Relaxed structures: HfSSe

One point defect at a time was put into HfSSe: Se vacancy (site 2 of 5); Hf vacancy (site 5 of 5); S interstitial. The perfect cell has 45 atoms. Its lattice was held, and the atoms relaxed.

HfSSe (P3m1), relaxed in r2SCAN+D3(BJ) (VASP):
{"group": "P3m1", "cell": {"a": 3.682, "c": 30.174}, "sites": [["Hf", "1c", "2/3", "1/3", 0.1997], ["Hf", "1c", "2/3", "1/3", 0.3996], ["Hf", "1c", "2/3", "1/3", 0.5987], ["Hf", "1c", "2/3", "1/3", 0.7998], ["Hf", "1c", "2/3", "1/3", 0.9997], ["S", "1a", 0, 0, 0.1531], ["S", "1a", 0, 0, 0.5529], ["S", "1a", 0, 0, 0.7532], ["S", "1b", "1/3", "2/3", 0.2463], ["S", "1b", "1/3", "2/3", 0.8464], ["Se", "1a", 0, 0, 0.3473], ["Se", "1a", 0, 0, 0.9474], ["Se", "1b", "1/3", "2/3", 0.0521], ["Se", "1b", "1/3", "2/3", 0.452], ["Se", "1b", "1/3", "2/3", 0.6518]]}

HfSSe (P3m1), relaxed in rev-vdW-DF2 (VASP):
{"group": "P3m1", "cell": {"a": 3.674, "c": 29.998}, "sites": [["Hf", "1c", "2/3", "1/3", 0.1997], ["Hf", "1c", "2/3", "1/3", 0.3996], ["Hf", "1c", "2/3", "1/3", 0.5987], ["Hf", "1c", "2/3", "1/3", 0.7997], ["Hf", "1c", "2/3", "1/3", 0.9997], ["S", "1a", 0, 0, 0.1521], ["S", "1a", 0, 0, 0.552], ["S", "1a", 0, 0, 0.7522], ["S", "1b", "1/3", "2/3", 0.2472], ["S", "1b", "1/3", "2/3", 0.8473], ["Se", "1a", 0, 0, 0.346], ["Se", "1a", 0, 0, 0.9461], ["Se", "1b", "1/3", "2/3", 0.0533], ["Se", "1b", "1/3", "2/3", 0.4532], ["Se", "1b", "1/3", "2/3", 0.6531]]}

A neutral Hf vacancy (site 5 of 5) in HfSSe (P3m1), 45-atom cell, relaxed in r2SCAN+D3(BJ) (VASP):
44
Lattice="-5.5225 3.1884 0 -5.5225 -3.1884 0 0 0 30.1744" pbc="T T T"
Hf -5.765 -1.21 -0.001
Hf -7.602 1.98 -0.002
Hf -3.92 1.98 -0.001
Se -9.442 0.917 1.578
Se -5.761 0.918 1.578
Se -2.078 0.917 1.577
S -7.447 -0.057 4.627
S -3.765 -0.057 4.627
S -5.606 3.131 4.627
Hf -5.604 -1.119 6.032
Hf -7.445 2.07 6.032
Hf -3.763 2.07 6.032
S -9.284 1.008 7.437
S -5.602 1.008 7.437
S -1.92 1.008 7.437
Se -10.973 0.037 10.484
Se -7.292 0.037 10.484
Se -3.61 0.037 10.484
Hf -9.131 -1.025 12.064
Hf -5.449 -1.025 12.064
Hf -7.29 2.163 12.064
Se -7.287 -2.086 13.643
Se -9.128 1.102 13.643
Se -5.446 1.102 13.643
S -5.288 -3.042 16.688
S -7.132 0.149 16.688
S -3.45 0.149 16.69
Hf -8.971 -0.914 18.072
Hf -5.287 -0.913 18.068
Hf -1.608 -0.914 18.068
Se -7.118 -1.971 19.662
Se -3.447 -1.98 19.677
Se -5.295 1.216 19.676
S -3.268 0.394 22.433
S -5.221 -2.827 23.15
S -6.796 0.045 23.354
Hf -2.038 -0.859 24.074
Hf -3.522 1.986 24.19
S -4.288 -2.107 24.911
S -5.863 0.765 25.115
S -2.293 0.732 25.832
Se -3.932 -0.152 28.602
Se -7.604 -0.142 28.589
Se -5.758 3.038 28.586

A neutral Hf vacancy (site 5 of 5) in HfSSe (P3m1), 45-atom cell, relaxed in rev-vdW-DF2 (VASP):
44
Lattice="-5.5116 3.1821 0 -5.5116 -3.1821 0 0 0 29.9979" pbc="T T T"
Se -9.414 0.919 1.6
Se -5.74 0.919 1.6
Se -2.064 0.918 1.599
S -7.43 -0.052 4.567
S -3.755 -0.052 4.567
S -5.592 3.13 4.567
Hf -5.59 -1.112 5.993
Hf -7.428 2.07 5.993
Hf -3.753 2.07 5.993
S -9.263 1.011 7.419
S -5.589 1.011 7.419
S -1.914 1.011 7.419
Se -10.955 0.033 10.387
Se -7.28 0.033 10.387
Se -3.606 0.033 10.387
Hf -9.115 -1.026 11.993
Hf -5.441 -1.026 11.993
Hf -7.278 2.156 11.993
Se -7.276 -2.085 13.6
Se -9.113 1.097 13.6
Se -5.438 1.097 13.6
S -5.286 -3.044 16.565
S -7.126 0.139 16.565
S -3.452 0.141 16.567
Hf -8.962 -0.921 17.968
Hf -5.284 -0.92 17.965
Hf -1.615 -0.921 17.962
Se -7.111 -1.976 19.587
Se -3.447 -1.985 19.603
Se -5.294 1.205 19.601
S -3.294 0.419 22.285
S -5.22 -2.835 22.975
S -6.757 0.028 23.221
Hf -2.055 -0.87 23.919
Hf -3.496 2.004 24.068
S -4.305 -2.075 24.768
S -5.843 0.789 25.015
S -2.257 0.715 25.702
Se -7.58 -0.138 28.38
Se -3.915 -0.149 28.394
Se -5.736 3.034 28.377
Hf -5.746 -1.206 29.991
Hf -7.578 1.978 29.992
Hf -3.903 1.978 29.994

A neutral S interstitial in HfSSe (P3m1), 45-atom cell, relaxed in r2SCAN+D3(BJ) (VASP):
46
Lattice="-5.5225 3.1884 0 -5.5225 -3.1884 0 0 0 30.1744" pbc="T T T"
Hf -5.633 -1.006 0.099
Hf -1.951 -1.005 0.1
Hf -3.793 2.182 0.1
Se -3.79 -2.068 1.676
Se -5.631 1.12 1.676
Se -1.949 1.12 1.676
S -11.041 0 4.638
S -7.359 0 4.638
S -3.678 0 4.638
Hf -9.198 -1.064 6.04
Hf -5.517 -1.064 6.04
Hf -7.358 2.125 6.04
S -7.356 -2.128 7.442
S -9.197 1.061 7.442
S -5.515 1.061 7.442
Se -10.926 -0.061 10.404
Se -7.244 -0.061 10.404
Se -3.563 -0.061 10.404
Hf -9.083 -1.127 11.98
Hf -5.402 -1.127 11.98
Hf -7.242 2.062 11.98
Se -7.241 -2.189 13.557
Se -9.082 1 13.557
Se -5.4 1 13.557
S -10.803 -0.131 16.517
S -7.126 -0.129 16.518
S -3.44 -0.131 16.517
Hf -8.962 -1.194 17.897
Hf -5.282 -1.193 17.891
Hf -7.122 1.994 17.897
Se -7.117 -2.265 19.49
Se -8.97 0.936 19.5
Se -5.271 0.932 19.491
S -7.996 -0.834 22.477
S -6.966 0.948 22.477
S -5.673 -3.071 22.96
S -3.868 0.056 22.96
Hf -5.934 -0.836 24.031
Hf -2.104 -0.817 24.486
Hf -4.036 2.215 24.487
S -3.929 -1.993 25.655
S -7.539 -1.89 25.753
S -5.824 1.081 25.753
Se -7.476 0.06 28.7
Se -3.794 0.058 28.696
Se -0.111 0.06 28.696

A neutral S interstitial in HfSSe (P3m1), 45-atom cell, relaxed in rev-vdW-DF2 (VASP):
46
Lattice="-5.5116 3.1821 0 -5.5116 -3.1821 0 0 0 29.9979" pbc="T T T"
Hf -5.621 -1.003 0.108
Hf -1.946 -1.002 0.105
Hf -3.785 2.178 0.105
Se -3.78 -2.066 1.708
Se -5.618 1.117 1.709
Se -1.944 1.117 1.709
S -11.019 -0.001 4.583
S -7.345 -0.001 4.583
S -3.67 -0.001 4.583
Hf -9.18 -1.062 6.006
Hf -5.506 -1.062 6.006
Hf -7.343 2.12 6.006
S -7.342 -2.124 7.428
S -9.179 1.058 7.428
S -5.504 1.058 7.428
Se -10.905 -0.061 10.302
Se -7.23 -0.061 10.302
Se -3.556 -0.061 10.302
Hf -9.066 -1.123 11.905
Hf -5.391 -1.123 11.905
Hf -7.228 2.059 11.905
Se -7.226 -2.185 13.508
Se -9.064 0.997 13.508
Se -5.389 0.997 13.508
S -10.785 -0.13 16.383
S -7.115 -0.126 16.383
S -3.435 -0.129 16.383
Hf -8.946 -1.19 17.782
Hf -5.273 -1.19 17.773
Hf -7.109 1.991 17.782
Se -7.104 -2.259 19.402
Se -8.958 0.937 19.414
Se -5.262 0.931 19.402
S -7.985 -0.849 22.328
S -6.94 0.958 22.327
S -5.653 -3.065 22.801
S -3.856 0.048 22.801
Hf -5.925 -0.833 23.899
Hf -2.102 -0.818 24.351
Hf -4.026 2.213 24.353
S -3.931 -1.983 25.542
S -7.52 -1.888 25.637
S -5.81 1.076 25.637
Se -7.46 0.059 28.504
Se -3.786 0.057 28.5
Se -0.11 0.06 28.5
